Hexagonal PdCo2PtGe2 from first principles

PdCo2PtGe2 was built from PdCo2NiGe2 (P-6m2; itself made from Co2Ge by substitution) by replacing Ni by Pt.

Method
Structure relaxed by r2SCAN in our DFT code. Relaxed separately: the hybrid HSE06 (our DFT code) and PBEsol (our DFT code).

Computing times, on virtual CPUs of a shared Intel Xeon server
Method | k-points | One run
r2SCAN (our DFT code) | 10×10×7 | 2.8 min on 2 CPUs
r2SCAN (VASP) | 10×10×7 | not given
PBEsol (our DFT code) | 10×10×7 | 2 min on 2 CPUs
v2-sregTM (VASP) | 10×10×7 | not given
r2SCAN+rVV10 (our DFT code) | 10×10×7 | 2 min on 1 CPU
HSE06 (our DFT code) | 8×8×6 | 3.1 min on 8 CPUs
One run is the wall time to compute the 6-atom cell from scratch, at fixed geometry with those k-points, plus any analysis of its bands, orbitals and charges, which differs between methods.

A machine-learned potential finds that this structure, once disturbed, distorts and gains at least 84 meV per atom. r2SCAN tends to overstate a metal's moments. HSE06 tends to make a metal's bands too wide and its moments too large, so a GGA is often nearer to measurement. The density of states is a broadened average over interpolated bands, and can be 20% or more from the value at the Fermi level itself. Bulk PdCo2PtGe2 was computed with parallel spins. At its relaxed geometry under PBEsol, one antiparallel start ends about 25 meV per magnetic atom lower, so the moment, gap and stability given are not the ground state's. That test may not hold for r2SCAN, which finds much larger moments.

Properties
Property | r2SCAN | HSE06 | PBEsol
Formation energy (eV/atom) | −0.113 | −0.377 | −0.139
Spin moment per atom (μB) | 0.55 | 0.60 | 0.35
Volume per atom (Å³) | 13.88 | 14.21 | 13.32
Density of states at E_F (states/eV per atom) | 0.40 | 0.29 | 0.81

It has no band gap in r2SCAN. It has none in HSE06 either.

Stability
At 0 K, the machine-learned potential SevenNet-0 finds it unstable, with imaginary vibration at the zone centre (down to 53i cm⁻¹).

Structure
data_PdCo2PtGe2
_symmetry_space_group_name_H-M 'P-6m2'
_symmetry_Int_Tables_number 187
_cell_length_a 4.264
_cell_length_b 4.264
_cell_length_c 5.287
_cell_angle_alpha 90
_cell_angle_beta 90
_cell_angle_gamma 120
loop_
_atom_site_label
_atom_site_fract_x
_atom_site_fract_y
_atom_site_fract_z
Co1 0 0 0.253
Pt1 0.6667 0.3333 0
Ge1 0.3333 0.6667 0
Ge2 0.6667 0.3333 0.5
Pd1 0.3333 0.6667 0.5